Relaxed structures: SnSi4C5

In SnSi4C5, one C atom in 15 (site 4 of 5) was replaced by B, N or As. All runs used one cell of 30 atoms, in which the atoms and the lattice relaxed.

B substituting for C (site 4 of 5) in SnSi4C5 (R3m), 1 in 15, relaxed in PBE (VASP):
30
Lattice="0.0012 -5.5447 0 -4.8037 2.7734 0 1.6013 -0.9245 -13.2523" pbc="T T T"
C -3.201 -3.695 -12.988
C 0 -3.697 -12.988
C -1.6 -0.924 -13.025
Si -3.197 -1.843 -12.395
Si -0.003 -1.846 -12.395
Si -1.603 0.919 -12.395
C -3.199 -1.842 -10.498
C 0 -1.848 -10.499
C -1.605 0.92 -10.498
Si -3.201 -3.689 -9.875
Si -0.005 -3.7 -9.875
Si -1.595 -0.927 -9.871
C -3.201 -3.68 -7.988
C -0.013 -3.705 -7.988
C -1.587 -0.932 -7.985
Si -3.202 0.001 -7.372
Si -1.6 -2.772 -7.347
Si 0 0 -7.347
C 0.002 -5.544 -5.424
C -1.601 -2.773 -5.424
B -3.203 0.001 -5.417
Si -1.563 -4.6 -4.799
Si -3.2 -1.89 -4.799
Si -0.035 -1.828 -4.798
C -1.571 -4.604 -2.915
C -3.201 -1.881 -2.915
C -0.028 -1.832 -2.914
Sn -3.202 0.001 -2.008
Sn -1.601 -2.772 -1.929
Sn 0 0.001 -1.929

N substituting for C (site 4 of 5) in SnSi4C5 (R3m), 1 in 15, relaxed in PBE (VASP):
30
Lattice="0.0001 -5.5176 -0.0002 -4.7785 2.7589 0.0003 1.5935 -0.92 -13.1115" pbc="T T T"
C 0 -3.678 -12.872
C -1.594 -0.919 -12.857
C -3.186 1.839 -12.872
Si -1.592 -4.595 -12.268
Si -3.188 -1.841 -12.268
Si 0.001 -1.84 -12.268
C -1.591 -4.595 -10.363
C -3.187 -1.842 -10.363
C -0.002 -1.838 -10.363
Si 0.005 -3.675 -9.75
Si -1.598 -0.916 -9.752
Si -3.186 1.834 -9.75
C 0.007 -3.675 -7.848
C -1.599 -0.916 -7.849
C -3.185 1.832 -7.848
Si -1.592 -2.759 -7.265
Si -3.186 0 -7.277
Si 0 0 -7.265
C 0.001 -5.517 -5.375
C -1.593 -2.76 -5.375
N -3.185 0 -5.385
Si -1.569 -4.586 -4.752
Si -3.184 -1.866 -4.752
Si -0.023 -1.826 -4.753
C -3.184 -1.826 -2.924
C 0.014 -1.848 -2.925
C -1.603 0.912 -2.924
Sn -1.591 -2.759 -1.979
Sn 0.001 -0.001 -1.979
Sn -3.184 -0.001 -1.948

As substituting for C (site 4 of 5) in SnSi4C5 (R3m), 1 in 15, relaxed in PBE (VASP):
30
Lattice="-0.0002 -5.6141 0.0001 -4.8616 2.8069 -0.0003 1.6199 -0.9353 -13.3473" pbc="T T T"
C -3.242 -3.741 -13.056
C -0.002 -3.743 -13.056
C -1.621 -0.936 -13.125
Si -3.233 -1.863 -12.488
Si -0.007 -1.867 -12.488
Si -1.624 0.925 -12.488
C -3.237 -1.862 -10.582
C -0.001 -1.871 -10.581
C -1.627 0.927 -10.582
Si -0.015 -3.751 -9.982
Si -3.242 -3.726 -9.982
Si -1.607 -0.943 -9.975
C -0.032 -3.76 -8.074
C -3.242 -3.706 -8.074
C -1.591 -0.953 -8.07
Si -3.243 0.001 -7.712
Si -1.621 -2.807 -7.424
Si 0 0 -7.424
C 0 -5.614 -5.471
C -1.621 -2.808 -5.471
As -3.242 0 -5.443
Si -1.353 -4.524 -4.723
Si -3.241 -2.181 -4.723
Si -0.269 -1.716 -4.723
C -1.564 -4.647 -2.886
C -3.24 -1.937 -2.886
C -0.054 -1.84 -2.886
Sn -3.239 -0.001 -2.067
Sn -1.62 -2.807 -1.899
Sn 0.001 -0.001 -1.899
